Ca2Nb2SnGe (Cmcm)

Ca2Nb2SnGe was derived from CaNbGe (I4/mmm) by replacing 50% of the Ge by Sn in an ordered pattern.

Structure relaxed by r2SCAN in our DFT code. Also run on that structure: the hybrid HSE06 (our DFT code). Relaxed separately: PBEsol (our DFT code) and the machine-learned potential PET-MAD-S 1.6.

Computing times, on virtual CPUs of a shared AMD EPYC server
Method | k-points | One run
r2SCAN (our DFT code) | 6×6×6 | 2.6 min on 1 CPU
r2SCAN (GPAW) | 6×6×6 | not given
PBEsol (our DFT code) | 6×6×6 | 84 s on 1 CPU
SCAN (VASP) | 6×6×6 | not given
HISS (our DFT code) | 6×6×6 | 82 s on 12 CPUs
HSE06 (our DFT code) | 6×6×6 | 84 s on 12 CPUs
PET-MAD-S 1.6 | n/a | under 1 s on 1 CPU
One run is the wall time to compute the 12-atom cell from scratch, at fixed geometry with those k-points, plus any analysis of its bands, orbitals and charges, which differs between methods.

HSE06 tends to make a metal's bands too wide and its moments too large, so a GGA is often nearer to measurement. The density of states is a broadened average over interpolated bands, and can be 20% or more from the value at the Fermi level itself.

Method | Formation energy (eV/atom) | Volume per atom (Å³) | Bulk modulus (GPa) | Density of states within 0.4 eV of E_F (states/eV per atom)
r2SCAN | −0.418 | 23.46 | n/a | 0.59
HSE06 | n/a | n/a | n/a | 0.51
PBEsol | −0.391 | 22.68 | n/a | 0.61
PET-MAD-S 1.6 | −0.431 | 23.60 | 66 | n/a

It has no band gap in r2SCAN. It has none in HISS or HSE06 either.

At 0 K, PET-MAD-S 1.6 finds no imaginary vibration in a supercell of 48 atoms. Its r2SCAN energy of mixing from CaNbGe and CaNbSn in the I4/mmm structure is +20 meV/atom.

{"space_group": "Cmcm (No. 63)", "abc_angstrom": [5.82, 16.606, 5.827], "angles": [90, 90, 90], "sites": [["Ca", "4c", 0, 0.0778, 0.75], ["Ca", "4c", 0, 0.5748, 0.25], ["Sn", "4c", 0, 0.1244, 0.25], ["Ge", "4c", 0, 0.3653, 0.25], ["Nb", "8d", 0.25, 0.25, 0]]}